Relaxed structures: Fe2PtAl3

One point defect at a time was put into Fe2PtAl3: Al vacancy (14-fold site); Fe vacancy. The perfect cell has 24 atoms. Its lattice was held, and the atoms relaxed.

A neutral Al vacancy (14-fold site) in Fe2PtAl3 (P4/mmm), 24-atom cell, spin-polarized, relaxed in PBEsol (VASP):
{"group": "Imm2", "cell": {"a": 5.824, "b": 17.405, "c": 5.824}, "sites": [["Al", "2a", 0, 0, 0.525], ["Al", "2a", 0, 0, 0.9825], ["Al", "2b", 0, 0.5, 0.4601], ["Al", "4d", 0, 0.1536, 0.0049], ["Al", "4d", 0, 0.1545, 0.4974], ["Al", "4d", 0, 0.3451, 0.5006], ["Al", "4d", 0, 0.3473, 0.0011], ["Fe", "8e", 0.2391, 0.4317, 0.7559], ["Fe", "8e", 0.2494, 0.0828, 0.7491], ["Pt", "8e", 0.2494, 0.2514, 0.7507]]}

A neutral Al vacancy (14-fold site) in Fe2PtAl3 (P4/mmm), 24-atom cell, spin-polarized, relaxed in r2SCAN (VASP) (doubtful):
{"group": "Imm2", "cell": {"a": 5.822, "b": 17.451, "c": 5.822}, "sites": [["Al", "2a", 0, 0, 0.508], ["Al", "2a", 0, 0, 0.9904], ["Al", "2b", 0, 0.5, 0.4678], ["Al", "4d", 0, 0.1548, 0.009], ["Al", "4d", 0, 0.1573, 0.4973], ["Al", "4d", 0, 0.3394, 0.005], ["Al", "4d", 0, 0.3431, 0.4967], ["Fe", "8e", 0.2216, 0.4294, 0.7671], ["Fe", "8e", 0.2446, 0.4203, 0.2366], ["Pt", "8e", 0.2481, 0.2508, 0.7504]]}

A neutral Fe vacancy in Fe2PtAl3 (P4/mmm), 24-atom cell, spin-polarized, relaxed in PBEsol (VASP):
{"group": "I4mm", "cell": {"a": 5.824, "c": 17.405}, "sites": [["Al", "8c", 0.2456, 0.2456, 0.0958], ["Al", "8c", 0.2487, 0.2487, 0.7502], ["Al", "8c", 0.2499, 0.2499, 0.4047], ["Fe", "2a", 0, 0, 0.3312], ["Fe", "2a", 0, 0, 0.6684], ["Fe", "2a", 0, 0, 0.8305], ["Fe", "4b", 0, 0.5, 0.169], ["Fe", "4b", 0, 0.5, 0.3288], ["Pt", "2a", 0, 0, 0.501], ["Pt", "2a", 0, 0, 0.9987], ["Pt", "4b", 0, 0.5, 0.0008]]}
